Relaxed structures: Cs3MnI5

One point defect at a time was put into Cs3MnI5: I vacancy (next to 6 Cs); Cs vacancy (11-fold site); I interstitial. The perfect cell has 36 atoms. Its lattice was held, and the atoms relaxed.

A neutral I vacancy (next to 6 Cs) in Cs3MnI5 (I4/mcm), 36-atom cell, spin-polarized, relaxed in r2SCAN:
{"group": "P4/m", "cell": {"a": 10.291, "c": 16.627}, "sites": [["Cs", "2g", 0, 0, 0.2682], ["Cs", "2h", 0.5, 0.5, 0.2565], ["Cs", "4j", 0.1644, 0.6355, 0], ["Cs", "4k", 0.156, 0.3455, 0.5], ["I", "1b", 0, 0, 0.5], ["I", "1c", 0.5, 0.5, 0], ["I", "1d", 0.5, 0.5, 0.5], ["I", "8l", 0.1319, 0.3342, 0.1473], ["I", "8l", 0.1534, 0.6422, 0.3448], ["Mn", "4i", 0, 0.5, 0.2459]]}

A neutral I vacancy (next to 6 Cs) in Cs3MnI5 (I4/mcm), 36-atom cell, spin-polarized, relaxed in PBEsol:
{"group": "P4/m", "cell": {"a": 10.083, "c": 16.149}, "sites": [["Cs", "2g", 0, 0, 0.2676], ["Cs", "2h", 0.5, 0.5, 0.2569], ["Cs", "4j", 0.1636, 0.6341, 0], ["Cs", "4k", 0.1548, 0.3463, 0.5], ["I", "1b", 0, 0, 0.5], ["I", "1c", 0.5, 0.5, 0], ["I", "1d", 0.5, 0.5, 0.5], ["I", "8l", 0.133, 0.333, 0.1473], ["I", "8l", 0.1545, 0.6427, 0.3447], ["Mn", "4i", 0, 0.5, 0.2456]]}

A neutral Cs vacancy (11-fold site) in Cs3MnI5 (I4/mcm), 36-atom cell, spin-polarized, relaxed in r2SCAN:
{"group": "Amm2", "cell": {"a": 16.627, "b": 14.553, "c": 14.553}, "sites": [["Cs", "2a", 0, 0, 0.6367], ["Cs", "2b", 0.5, 0, 0.1554], ["Cs", "2b", 0.5, 0, 0.8437], ["Cs", "4d", 0, 0.1582, 0.0018], ["Cs", "4e", 0.5, 0.1561, 0.5009], ["Cs", "8f", 0.2463, 0.2465, 0.251], ["I", "4c", 0.1499, 0, 0.1476], ["I", "4c", 0.15, 0, 0.8529], ["I", "4c", 0.3482, 0, 0.6475], ["I", "4c", 0.3486, 0, 0.3525], ["I", "4d", 0, 0.2423, 0.7488], ["I", "4e", 0.5, 0.2495, 0.2506], ["I", "8f", 0.1586, 0.1509, 0.5025], ["I", "8f", 0.347, 0.1452, 0.9994], ["Mn", "4c", 0.2467, 0, 0.0012], ["Mn", "4c", 0.25, 0, 0.4996]]}

A neutral Cs vacancy (11-fold site) in Cs3MnI5 (I4/mcm), 36-atom cell, spin-polarized, relaxed in PBEsol:
{"group": "Amm2", "cell": {"a": 16.149, "b": 14.259, "c": 14.259}, "sites": [["Cs", "2a", 0, 0, 0.635], ["Cs", "2b", 0.5, 0, 0.1549], ["Cs", "2b", 0.5, 0, 0.8451], ["Cs", "4d", 0, 0.1586, 0.0007], ["Cs", "4e", 0.5, 0.1556, 0.5009], ["Cs", "8f", 0.2441, 0.2467, 0.2509], ["I", "4c", 0.1493, 0, 0.1483], ["I", "4c", 0.1506, 0, 0.8532], ["I", "4c", 0.3485, 0, 0.3513], ["I", "4c", 0.3485, 0, 0.6488], ["I", "4d", 0, 0.239, 0.7467], ["I", "4e", 0.5, 0.2496, 0.2508], ["I", "8f", 0.161, 0.152, 0.5025], ["I", "8f", 0.347, 0.1455, 0.0001], ["Mn", "4c", 0.2465, 0, 0.002], ["Mn", "4c", 0.2513, 0, 0.4998]]}

A neutral I interstitial in Cs3MnI5 (I4/mcm), 36-atom cell, spin-polarized, relaxed in r2SCAN:
37
Lattice="-10.2905 0 0 0 -10.2905 0 0 0 16.6268" pbc="T T T"
Cs -6.698 -8.726 0.043
Cs -8.642 -3.603 0.001
Cs -3.478 -1.662 0.038
I -9.008 -6.743 2.441
I -1.515 -3.99 2.446
I -3.473 -8.736 2.496
I -6.529 -1.48 2.613
Cs -5.722 -5.188 3.746
Cs -10.251 -0.707 3.736
Mn -4.949 -10.2 4.199
Mn -0.456 -5.715 4.32
I -9.016 -3.976 5.706
I -6.419 -8.639 5.8
I -0.21 -7.965 5.77
I -2.697 -5.478 5.791
I -3.401 -1.401 5.795
Cs -3.282 -8.549 8.204
Cs -6.633 -1.591 8.181
Cs -8.444 -6.683 8.554
I -5.058 -5.031 8.583
Cs -1.425 -3.4 8.561
I -10.067 -0.022 8.602
I -6.523 -8.79 10.886
I -1.391 -6.64 10.909
I -3.55 -1.499 10.892
I -8.588 -3.56 10.967
Cs -10.189 -10.289 12.544
Cs -5.034 -5.152 12.538
Mn -10.151 -5.117 12.505
Mn -5.086 -0.045 12.521
I -3.566 -8.822 14.131
I -8.659 -6.693 14.096
I -1.434 -3.622 14.096
I -6.589 -1.541 14.175
Cs -1.559 -6.817 16.469
I -5.136 -5.183 16.545
I -10.223 -0.1 16.546

A neutral I interstitial in Cs3MnI5 (I4/mcm), 36-atom cell, spin-polarized, relaxed in PBEsol:
37
Lattice="-10.0827 0 0 0 -10.0827 0 0 0 16.1491" pbc="T T T"
Cs -6.546 -8.554 0.049
Cs -8.477 -3.537 0.001
Cs -3.417 -1.614 0.046
I -3.387 -8.55 2.425
I -8.833 -6.606 2.362
I -1.496 -3.932 2.368
I -6.415 -1.454 2.537
Cs -10.066 -0.719 3.639
Cs -5.619 -5.08 3.656
Mn -4.852 -9.994 4.076
Mn -0.451 -5.611 4.189
I -8.841 -3.903 5.533
I -6.294 -8.448 5.636
I -0.179 -7.806 5.595
I -2.632 -5.356 5.622
I -3.331 -1.396 5.624
Cs -6.491 -1.549 7.938
Cs -3.212 -8.379 7.956
Cs -8.284 -6.53 8.329
I -4.953 -4.932 8.324
Cs -1.38 -3.337 8.334
I -9.865 -0.015 8.353
I -6.399 -8.616 10.563
I -1.374 -6.507 10.614
I -3.496 -1.497 10.574
I -8.393 -3.464 10.659
Cs -9.977 -10.081 12.182
Mn -9.936 -4.999 12.151
Cs -4.933 -5.044 12.169
Mn -4.997 -0.058 12.166
I -3.489 -8.65 13.723
I -8.458 -6.556 13.688
I -1.405 -3.521 13.694
I -6.476 -1.519 13.788
Cs -1.517 -6.673 15.967
I -5.024 -5.075 16.07
I -10.014 -0.089 16.073
